Relaxed structures: InAl4

Films of InAl4 with (110) faces were cut to different thicknesses. Each has the bulk's composition, and bare surfaces. The in-plane lattice was held at the bulk's, and all atoms relaxed.

The (110) surface of InAl4 (I4/mmm), 4.2 Å film, relaxed in PBE (VASP):
10
Lattice="10.8139 0.0378 0 -0.8293 4.1154 0 0 0 15.1127" pbc="T T F"
In 0 0 6.162
Al 4.296 0.866 6.468
Al 5.689 3.288 6.468
Al 8.079 1.628 6.652
Al 1.906 2.525 6.652
Al 2.32 0.468 8.461
Al 7.664 3.686 8.461
Al 6.103 1.23 8.645
Al 3.881 2.923 8.645
In -0.415 2.058 8.951

The (110) surface of InAl4 (I4/mmm), 6.3 Å film, relaxed in PBE (VASP):
15
Lattice="10.8139 0.0378 0 -0.8293 4.1154 0 0 0 17.2254" pbc="T T F"
In 0 0 6.031
Al 4.231 0.853 6.571
Al 8.091 1.63 6.586
Al 1.893 2.523 6.586
Al 5.753 3.301 6.571
Al 2.23 0.449 8.613
Al 6.166 1.242 8.613
In -0.415 2.058 8.613
Al 3.819 2.911 8.613
Al 7.755 3.704 8.613
Al 8.091 1.63 10.639
Al 1.893 2.523 10.639
Al 4.231 0.853 10.654
Al 5.753 3.301 10.654
In 0 0 11.194

The (110) surface of InAl4 (I4/mmm), 8.5 Å film, relaxed in PBE (VASP):
20
Lattice="10.8139 0.0378 0 -0.8293 4.1154 0 0 0 19.3382" pbc="T T F"
In 0 0 5.903
Al 4.245 0.855 6.595
Al 8.044 1.621 6.552
Al 1.94 2.532 6.552
Al 5.74 3.298 6.595
In -0.415 2.058 8.455
Al 2.239 0.451 8.62
Al 7.746 3.702 8.62
Al 6.2 1.249 8.676
Al 3.785 2.904 8.676
Al 4.2 0.846 10.662
Al 8.16 1.644 10.718
Al 1.825 2.509 10.718
Al 5.785 3.307 10.662
In 0 0 10.883
Al 6.154 1.24 12.743
Al 3.83 2.913 12.743
Al 2.355 0.475 12.786
Al 7.63 3.679 12.786
In -0.415 2.058 13.436
